Computed properties of In4P3Cl3 (P-1)

This crystal was modelled from In4As3Cl3 (P-1; itself made from In2Se3 by substitution) by replacing As by P.

Structure relaxed by PBE+D3(BJ) in the program GPAW.

Computing times, on virtual CPUs of a shared server
Method | k-points | One run
PBE+D3(BJ) (GPAW) | 8×5×4 | 2.5 min on 6 CPUs
LAK (VASP) | 8×5×4 | not given
One run is the wall time to compute the 10-atom cell from scratch, at fixed geometry with those k-points, plus any analysis of its bands, orbitals and charges, which differs between methods.

The relaxed crystal lies within 0.1 Å of the higher symmetry P2/m. In a test of crystals so near a higher symmetry, about one in twenty had stopped over 1 meV per atom short of its minimum. The density of states is a broadened average over interpolated bands, and can be 20% or more from the value at the Fermi level itself. The formation energy's elemental references include orthorhombic P.

The crystal is triclinic (P-1). Its primitive cell in JSON:
{"lattice_angstrom": [[4.1447, 0.0035, 0.0124], [0.003, 6.7682, -0.176], [0.0035, -0.2468, 8.6952]], "species": ["Cl", "Cl", "Cl", "P", "P", "P", "In", "In", "In", "In"], "fractional": [[0.0, 0.0, 0.0], [0.4973, 0.8944, 0.3223], [0.5027, 0.1056, 0.6777], [0.0031, 0.57, 0.6158], [0.5, 0.5, 0.0], [0.9969, 0.43, 0.3842], [0.9986, 0.6772, 0.1627], [0.5021, 0.7351, 0.7468], [0.4979, 0.2649, 0.2532], [0.0014, 0.3228, 0.8373]]}

Method | Formation energy (eV/atom) | Volume per atom (Å³) | Density of states at E_F (states/eV per atom)
PBE+D3(BJ) | −0.438 | 24.37 | 0.35

It has no band gap in PBE+D3(BJ). Local-orbital LDA in the program SIESTA has no result, as its relaxation didn't settle in 14 steps. Local-orbital LDA in the program CP2K has no result, as its relaxation didn't settle in 14 steps.